Relaxed structures: VFeIrPt

In VFeIrPt, every Fe atom was replaced by Mn, Ni or Ru. Each began in the structure of VFeIrPt, and the atoms and the lattice relaxed within its symmetry.

VFeIrPt (Pmmm), spin-polarized, relaxed in r2SCAN-L (VASP) (doubtful):
{"group": "Pmmm", "cell": {"a": 3.72, "b": 3.824, "c": 3.894}, "sites": [["Fe", "1g", 0, 0.5, 0.5], ["Ir", "1f", 0.5, 0.5, 0], ["Pt", "1d", 0.5, 0, 0.5], ["V", "1a", 0, 0, 0]]}

VFeIrPt (Pmmm), spin-polarized, relaxed in vdW-DF2 (SIESTA) (doubtful):
{"group": "Pmmm", "cell": {"a": 3.785, "b": 3.949, "c": 4.023}, "sites": [["Fe", "1g", 0, 0.5, 0.5], ["Ir", "1f", 0.5, 0.5, 0], ["Pt", "1d", 0.5, 0, 0.5], ["V", "1a", 0, 0, 0]]}

VMnIrPt (Pmmm), spin-polarized, relaxed in r2SCAN (our DFT code) (doubtful):
{"group": "Pmmm", "cell": {"a": 3.697, "b": 3.865, "c": 3.938}, "sites": [["Ir", "1f", 0.5, 0.5, 0], ["Mn", "1g", 0, 0.5, 0.5], ["Pt", "1d", 0.5, 0, 0.5], ["V", "1a", 0, 0, 0]]}

VMnIrPt (Pmmm), spin-polarized, relaxed in r2SCAN-L (VASP) (doubtful):
{"group": "Pmmm", "cell": {"a": 3.739, "b": 3.844, "c": 3.905}, "sites": [["Ir", "1f", 0.5, 0.5, 0], ["Mn", "1g", 0, 0.5, 0.5], ["Pt", "1d", 0.5, 0, 0.5], ["V", "1a", 0, 0, 0]]}

VRuIrPt (Pmmm), relaxed in r2SCAN (our DFT code):
{"group": "Pmmm", "cell": {"a": 3.764, "b": 3.817, "c": 3.864}, "sites": [["Ir", "1d", 0.5, 0, 0.5], ["Pt", "1g", 0, 0.5, 0.5], ["Ru", "1f", 0.5, 0.5, 0], ["V", "1a", 0, 0, 0]]}

VRuIrPt (Pmmm), relaxed in r2SCAN-L (VASP):
{"group": "Pmmm", "cell": {"a": 3.788, "b": 3.842, "c": 3.887}, "sites": [["Ir", "1d", 0.5, 0, 0.5], ["Pt", "1g", 0, 0.5, 0.5], ["Ru", "1f", 0.5, 0.5, 0], ["V", "1a", 0, 0, 0]]}

VRuIrPt (Pmmm), relaxed in vdW-DF2 (SIESTA):
{"group": "Pmmm", "cell": {"a": 3.888, "b": 3.948, "c": 3.989}, "sites": [["Ir", "1d", 0.5, 0, 0.5], ["Pt", "1g", 0, 0.5, 0.5], ["Ru", "1f", 0.5, 0.5, 0], ["V", "1a", 0, 0, 0]]}

VRuIrPt (Pmmm), held on the lattice of VFeIrPt, relaxed in PBEsol (our DFT code):
{"group": "Pmmm", "cell": {"a": 3.683, "b": 3.764, "c": 3.813}, "sites": [["Ir", "1f", 0.5, 0.5, 0], ["Pt", "1d", 0.5, 0, 0.5], ["Ru", "1g", 0, 0.5, 0.5], ["V", "1a", 0, 0, 0]]}

VRuIrPt (Pmmm), held on the lattice of VFeIrPt, relaxed in r2SCAN (our DFT code):
{"group": "Pmmm", "cell": {"a": 3.692, "b": 3.825, "c": 3.896}, "sites": [["Ir", "1f", 0.5, 0.5, 0], ["Pt", "1d", 0.5, 0, 0.5], ["Ru", "1g", 0, 0.5, 0.5], ["V", "1a", 0, 0, 0]]}

VRuIrPt (Pmmm), held on the lattice of VFeIrPt, relaxed in r2SCAN-L (VASP):
{"group": "Pmmm", "cell": {"a": 3.72, "b": 3.824, "c": 3.894}, "sites": [["Ir", "1f", 0.5, 0.5, 0], ["Pt", "1d", 0.5, 0, 0.5], ["Ru", "1g", 0, 0.5, 0.5], ["V", "1a", 0, 0, 0]]}
